Relaxed structures: TaIr2Ga

One point defect at a time was put into TaIr2Ga: Ta vacancy; H interstitial. The perfect cell has 32 atoms. Its lattice was held, and the atoms relaxed.

TaIr2Ga (P4/mmm), relaxed in r2SCAN:
{"group": "P4/mmm", "cell": {"a": 2.895, "c": 7.062}, "sites": [["Ga", "1d", 0.5, 0.5, 0.5], ["Ir", "2g", 0, 0, 0.2691], ["Ta", "1c", 0.5, 0.5, 0]]}

TaIr2Ga (P4/mmm), relaxed in r2SCAN+SOC:
{"group": "P4/mmm", "cell": {"a": 2.894, "c": 7.06}, "sites": [["Ga", "1d", 0.5, 0.5, 0.5], ["Ir", "2g", 0, 0, 0.2691], ["Ta", "1c", 0.5, 0.5, 0]]}

A neutral Ta vacancy in TaIr2Ga (P4/mmm), 32-atom cell, relaxed in r2SCAN:
{"group": "I4/mmm", "cell": {"a": 8.188, "c": 14.123}, "sites": [["Ga", "4d", 0, 0.5, 0.25], ["Ga", "4e", 0, 0, 0.2522], ["Ga", "8f", 0.25, 0.25, 0.25], ["Ir", "16n", 0, 0.2491, 0.3729], ["Ir", "16n", 0, 0.2504, 0.137], ["Ta", "2b", 0, 0, 0.5], ["Ta", "4c", 0, 0.5, 0], ["Ta", "8h", 0.2262, 0.2262, 0]]}

A neutral Ta vacancy in TaIr2Ga (P4/mmm), 32-atom cell, relaxed in PBEsol:
{"group": "I4/mmm", "cell": {"a": 8.15, "c": 14.112}, "sites": [["Ga", "4d", 0, 0.5, 0.25], ["Ga", "4e", 0, 0, 0.2524], ["Ga", "8f", 0.25, 0.25, 0.25], ["Ir", "16n", 0, 0.2492, 0.3733], ["Ir", "16n", 0, 0.2502, 0.1366], ["Ta", "2b", 0, 0, 0.5], ["Ta", "4c", 0, 0.5, 0], ["Ta", "8h", 0.2272, 0.2272, 0]]}

A neutral Ta vacancy in TaIr2Ga (P4/mmm), 32-atom cell, relaxed in r2SCAN+SOC:
{"group": "I4/mmm", "cell": {"a": 8.186, "c": 14.12}, "sites": [["Ga", "4d", 0, 0.5, 0.25], ["Ga", "4e", 0, 0, 0.2521], ["Ga", "8f", 0.25, 0.25, 0.25], ["Ir", "16n", 0, 0.2491, 0.3727], ["Ir", "16n", 0, 0.2505, 0.1371], ["Ta", "2b", 0, 0, 0.5], ["Ta", "4c", 0, 0.5, 0], ["Ta", "8h", 0.2264, 0.2264, 0]]}

A neutral H interstitial in TaIr2Ga (P4/mmm), 32-atom cell, relaxed in r2SCAN:
{"group": "I4/mmm", "cell": {"a": 8.188, "c": 14.123}, "sites": [["Ga", "16n", 0, 0.2504, 0.2499], ["H", "2a", 0, 0, 0], ["Ir", "4e", 0, 0, 0.1358], ["Ir", "4e", 0, 0, 0.3637], ["Ir", "8g", 0, 0.5, 0.135], ["Ir", "16m", 0.2499, 0.2499, 0.3653], ["Ta", "8i", 0, 0.2569, 0], ["Ta", "8j", 0, 0.2471, 0.5]]}

A neutral H interstitial in TaIr2Ga (P4/mmm), 32-atom cell, relaxed in PBEsol:
{"group": "I4/mmm", "cell": {"a": 8.15, "c": 14.112}, "sites": [["Ga", "16n", 0, 0.2505, 0.2499], ["H", "2a", 0, 0, 0], ["Ir", "4e", 0, 0, 0.1355], ["Ir", "4e", 0, 0, 0.3645], ["Ir", "8g", 0, 0.5, 0.1345], ["Ir", "16m", 0.2499, 0.2499, 0.3659], ["Ta", "8i", 0, 0.2566, 0], ["Ta", "8j", 0, 0.2473, 0.5]]}

A neutral H interstitial in TaIr2Ga (P4/mmm), 32-atom cell, relaxed in r2SCAN+SOC:
{"group": "I4/mmm", "cell": {"a": 8.186, "c": 14.12}, "sites": [["Ga", "16n", 0, 0.2504, 0.2499], ["H", "2a", 0, 0, 0], ["Ir", "4e", 0, 0, 0.1359], ["Ir", "4e", 0, 0, 0.3637], ["Ir", "8g", 0, 0.5, 0.1351], ["Ir", "16m", 0.2499, 0.2499, 0.3652], ["Ta", "8i", 0, 0.2568, 0], ["Ta", "8j", 0, 0.2472, 0.5]]}
